Relaxed structures: CsKSb3

One point defect at a time was put into CsKSb3: K vacancy; Sb vacancy (8-fold site); Sb interstitial. The perfect cell has 30 atoms. Its lattice was held, and the atoms relaxed.

CsKSb3 (Fmmm), relaxed in PBEsol (our DFT code):
{"group": "Fmmm", "cell": {"a": 8.778, "b": 10.902, "c": 17.236}, "sites": [["Cs", "8f", 0.25, 0.25, 0.25], ["K", "8h", 0, 0.2282, 0], ["Sb", "8i", 0, 0, 0.1538], ["Sb", "16n", 0.2146, 0, 0.4195]]}

CsKSb3 (Fmmm), relaxed in GAM (VASP):
{"group": "Fmmm", "cell": {"a": 9.618, "b": 11.191, "c": 18.088}, "sites": [["Cs", "8f", 0.25, 0.25, 0.25], ["K", "8h", 0, 0.2414, 0], ["Sb", "8i", 0, 0, 0.1522], ["Sb", "16n", 0.2424, 0, 0.4224]]}

A neutral K vacancy in CsKSb3 (Fmmm), 30-atom cell, spin-polarized, relaxed in r2SCAN (our DFT code):
{"group": "Fmm2", "cell": {"a": 17.711, "b": 27.749, "c": 10.924}, "sites": [["Cs", "8b", 0.25, 0.25, 0.4119], ["Cs", "16e", 0.2446, 0.0819, 0.4187], ["K", "4a", 0, 0, 0.906], ["K", "8c", 0, 0.1646, 0.4028], ["K", "8c", 0, 0.1677, 0.9265], ["Sb", "8d", 0.1524, 0, 0.6765], ["Sb", "16e", 0.0775, 0.0791, 0.1639], ["Sb", "16e", 0.0776, 0.0882, 0.6717], ["Sb", "16e", 0.0783, 0.2441, 0.6638], ["Sb", "16e", 0.1529, 0.1671, 0.1617]]}

A neutral K vacancy in CsKSb3 (Fmmm), 30-atom cell, spin-polarized, relaxed in PBEsol (our DFT code):
{"group": "Fmm2", "cell": {"a": 17.236, "b": 26.333, "c": 10.902}, "sites": [["Cs", "8b", 0.25, 0.25, 0.4131], ["Cs", "16e", 0.2445, 0.0821, 0.4184], ["K", "4a", 0, 0, 0.897], ["K", "8c", 0, 0.1636, 0.3954], ["K", "8c", 0, 0.1683, 0.9361], ["Sb", "8d", 0.1539, 0, 0.6743], ["Sb", "16e", 0.0798, 0.073, 0.163], ["Sb", "16e", 0.0801, 0.0942, 0.6723], ["Sb", "16e", 0.0807, 0.2381, 0.6648], ["Sb", "16e", 0.1547, 0.167, 0.1629]]}

A neutral K vacancy in CsKSb3 (Fmmm), 30-atom cell, spin-polarized, relaxed in GAM (VASP):
{"group": "Fmm2", "cell": {"a": 18.088, "b": 28.854, "c": 11.191}, "sites": [["Cs", "8b", 0.25, 0.25, 0.411], ["Cs", "16e", 0.2434, 0.0817, 0.4189], ["K", "4a", 0, 0, 0.9115], ["K", "8c", 0, 0.164, 0.4072], ["K", "8c", 0, 0.1673, 0.9213], ["Sb", "8d", 0.1522, 0, 0.6778], ["Sb", "16e", 0.0767, 0.082, 0.1646], ["Sb", "16e", 0.0768, 0.0854, 0.6715], ["Sb", "16e", 0.0774, 0.2468, 0.6627], ["Sb", "16e", 0.1527, 0.1673, 0.161]]}

A neutral Sb vacancy (8-fold site) in CsKSb3 (Fmmm), 30-atom cell, relaxed in r2SCAN (our DFT code):
{"group": "Fmm2", "cell": {"a": 10.924, "b": 27.749, "c": 17.711}, "sites": [["Cs", "8b", 0.25, 0.25, 0.4179], ["Cs", "16e", 0.2421, 0.0841, 0.9114], ["K", "8d", 0.2229, 0, 0.6706], ["K", "16e", 0.2388, 0.1668, 0.1691], ["Sb", "4a", 0, 0, 0.5116], ["Sb", "8c", 0, 0.075, 0.245], ["Sb", "8c", 0, 0.0773, 0.0884], ["Sb", "8c", 0, 0.0897, 0.5852], ["Sb", "8c", 0, 0.0936, 0.7392], ["Sb", "8c", 0, 0.164, 0.3195], ["Sb", "8c", 0, 0.1672, 0.017], ["Sb", "8c", 0, 0.2443, 0.5917], ["Sb", "8c", 0, 0.2455, 0.7483]]}

A neutral Sb vacancy (8-fold site) in CsKSb3 (Fmmm), 30-atom cell, relaxed in PBEsol (our DFT code):
{"group": "Fmm2", "cell": {"a": 10.902, "b": 26.333, "c": 17.236}, "sites": [["Cs", "8b", 0.25, 0.25, 0.4165], ["Cs", "16e", 0.2458, 0.0863, 0.9137], ["K", "8d", 0.219, 0, 0.6711], ["K", "16e", 0.2243, 0.1684, 0.1682], ["Sb", "4a", 0, 0, 0.513], ["Sb", "8c", 0, 0.0709, 0.2491], ["Sb", "8c", 0, 0.0733, 0.0881], ["Sb", "8c", 0, 0.0969, 0.5829], ["Sb", "8c", 0, 0.1042, 0.7425], ["Sb", "8c", 0, 0.1674, 0.3181], ["Sb", "8c", 0, 0.1696, 0.0167], ["Sb", "8c", 0, 0.2308, 0.7481], ["Sb", "8c", 0, 0.2334, 0.5864]]}

A neutral Sb vacancy (8-fold site) in CsKSb3 (Fmmm), 30-atom cell, relaxed in GAM (VASP):
{"group": "Fmm2", "cell": {"a": 11.191, "b": 28.854, "c": 18.088}, "sites": [["Cs", "8b", 0.25, 0.25, 0.4173], ["Cs", "16e", 0.2434, 0.0841, 0.912], ["K", "8d", 0.2244, 0, 0.6722], ["K", "16e", 0.245, 0.1667, 0.1686], ["Sb", "4a", 0, 0, 0.5138], ["Sb", "8c", 0, 0.077, 0.2429], ["Sb", "8c", 0, 0.0797, 0.088], ["Sb", "8c", 0, 0.0872, 0.5879], ["Sb", "8c", 0, 0.0921, 0.7398], ["Sb", "8c", 0, 0.1629, 0.3188], ["Sb", "8c", 0, 0.1668, 0.016], ["Sb", "8c", 0, 0.2479, 0.592], ["Sb", "8c", 0, 0.2498, 0.7469]]}

A neutral Sb interstitial in CsKSb3 (Fmmm), 30-atom cell, relaxed in r2SCAN (our DFT code):
31
Lattice="0 5.4622 -8.8557 0 5.4622 8.8557 13.8747 5.4622 0" pbc="T T T"
Sb 0.087 5.539 -6.122
Cs 2.495 8.063 -4.597
Cs 6.754 8.063 -4.597
Cs 11.669 8.112 -4.439
Sb 4.625 5.239 -2.806
Sb 9 10.542 -2.733
Sb 4.625 10.562 -2.513
Sb 2.159 5.489 -1.534
Sb 7.09 5.489 -1.534
Sb 11.682 5.587 -1.472
Sb 11.443 11.05 -1.472
Sb 6.872 11.618 -1.123
K 4.625 7.928 -0.118
K 4.625 3.013 0.047
K 0.064 8.221 0.008
K 9.185 8.221 0.008
K 13.732 8.242 0.037
K 9.392 13.704 0.037
Sb 2.154 5.366 1.247
Sb 7.096 5.366 1.247
Sb 11.58 5.379 1.311
Sb 11.545 10.841 1.311
Sb 2.555 10.548 1.482
Sb 6.695 10.548 1.482
Sb 4.625 5.525 2.557
Sb 9.163 11.002 2.733
Cs 2.327 8.035 4.372
Cs 6.922 8.035 4.372
Cs 11.456 8.112 4.417
Sb 0.25 5.079 6.123
Sb 2.378 6.156 7.732

A neutral Sb interstitial in CsKSb3 (Fmmm), 30-atom cell, relaxed in PBEsol (our DFT code):
31
Lattice="0 5.4508 -8.6181 0 5.4508 8.6181 13.1666 5.4508 0" pbc="T T T"
Sb 0.044 5.435 -5.903
Cs 2.227 8.092 -4.485
Cs 6.551 8.092 -4.485
Cs 11.065 8.069 -4.263
Sb 4.389 5.325 -2.828
Sb 8.726 10.621 -2.669
Sb 4.389 10.458 -2.624
Sb 1.864 5.396 -1.584
Sb 6.913 5.396 -1.584
Sb 10.739 5.536 -1.398
Sb 11.206 10.987 -1.398
Sb 6.51 11.551 -1.125
K 4.389 7.867 -0.178
K 4.389 3.095 -0.013
K 0.071 8.354 0.01
K 8.706 8.354 0.01
K 12.992 8.054 0.075
K 8.953 13.505 0.075
Sb 1.86 5.424 1.197
Sb 6.918 5.424 1.197
Sb 10.75 5.389 1.391
Sb 11.195 10.839 1.391
Sb 2.584 10.613 1.521
Sb 6.194 10.613 1.521
Sb 4.389 5.457 2.483
Sb 8.734 10.886 2.715
Cs 2.21 7.996 4.234
Cs 6.567 7.996 4.234
Cs 10.879 8.069 4.355
Sb 0.052 5.17 5.949
Sb 2.268 6.1 7.493

A neutral Sb interstitial in CsKSb3 (Fmmm), 30-atom cell, relaxed in GAM (VASP):
31
Lattice="0 5.5953 -9.0442 0 5.5953 9.0442 14.4271 5.5953 0" pbc="T T T"
Sb 0.051 5.596 -6.266
Cs 2.499 8.296 -4.649
Cs 7.12 8.296 -4.649
Cs 12.119 8.287 -4.512
Sb 4.809 5.449 -2.873
Sb 9.481 10.914 -2.792
Sb 4.809 10.77 -2.471
Sb 2.313 5.61 -1.562
Sb 7.305 5.61 -1.562
Sb 12.093 5.687 -1.469
Sb 11.953 11.283 -1.469
Sb 7.182 11.822 -1.17
K 0.117 8.421 -0.052
K 9.501 8.421 -0.052
K 4.809 3.056 -0.033
K 4.809 8.142 -0.05
K 14.329 8.456 0.033
K 9.716 14.052 0.033
Sb 2.304 5.515 1.248
Sb 7.314 5.515 1.248
Sb 12.068 5.515 1.327
Sb 11.977 11.111 1.327
Sb 2.556 10.879 1.522
Sb 7.062 10.879 1.522
Sb 4.809 5.577 2.586
Sb 9.567 11.191 2.778
Cs 2.464 8.226 4.464
Cs 7.154 8.226 4.464
Cs 11.926 8.287 4.532
Sb 0.137 5.319 6.252
Sb 2.436 6.227 7.874
